Crystal record: Al4B4N4AsP3 (P-6m2)

Al4B4N4AsP3 was modelled from AlBNAs (P-6m2; itself made from BN by substitution) by replacing 75% of the As by P in an ordered pattern.

Structure relaxed by PBE+D3(BJ) in the program Quantum ESPRESSO. Also run on that structure: the hybrid HSE06 (VASP). Relaxed separately: the machine-learned potential MACE-MPA-0+D3(BJ).

Computing times, on virtual CPUs of a shared server
Method | k-points | One run
PBE+D3(BJ) (Quantum ESPRESSO) | 4×5×5 | 2.7 min on 2 CPUs
mBJ (VASP) | 4×5×5 | not given
HSE06 (VASP) | 2×3×3 | not given
MACE-MPA-0+D3(BJ) | n/a | 1 s on 1 CPU
One run is the wall time to compute the 16-atom cell from scratch, at fixed geometry with those k-points, plus any analysis of its bands, orbitals and charges, which differs between methods.

The formation energy's elemental references include orthorhombic P.

data_Al4B4N4AsP3
_symmetry_space_group_name_H-M 'P-6m2'
_symmetry_Int_Tables_number 187
_cell_length_a 6.363
_cell_length_b 6.363
_cell_length_c 6.523
_cell_angle_alpha 90
_cell_angle_beta 90
_cell_angle_gamma 120
loop_
_atom_site_label
_atom_site_fract_x
_atom_site_fract_y
_atom_site_fract_z
B1 0.1613 0.3226 0.5
B2 0.6667 0.3333 0.5
N1 0 0 0
N2 0.0001 0.5 0
Al1 0.1666 0.3331 0
Al2 0.6667 0.3333 0
P1 0.3341 0.167 0.5
As1 0.3333 0.6667 0.5

Al has 3 N at 1.84 Å.

At 0 K, MACE-MPA-0+D3(BJ) finds it unstable, with imaginary vibration at the zone centre (down to 57i cm⁻¹). Its PBE+D3(BJ) energy of mixing from AlBNAs and AlBNP in the P-6m2 structure is −4 meV/atom.

Band gap (eV): PBE+D3(BJ) gives 0.07, HSE06 gives 0.37
Formation energy (eV/atom): PBE+D3(BJ) gives −0.380, MACE-MPA-0+D3(BJ) gives −0.419
Volume per atom (Å³): PBE+D3(BJ) gives 14.29, MACE-MPA-0+D3(BJ) gives 13.11
Bulk modulus (GPa): MACE-MPA-0+D3(BJ) gives 121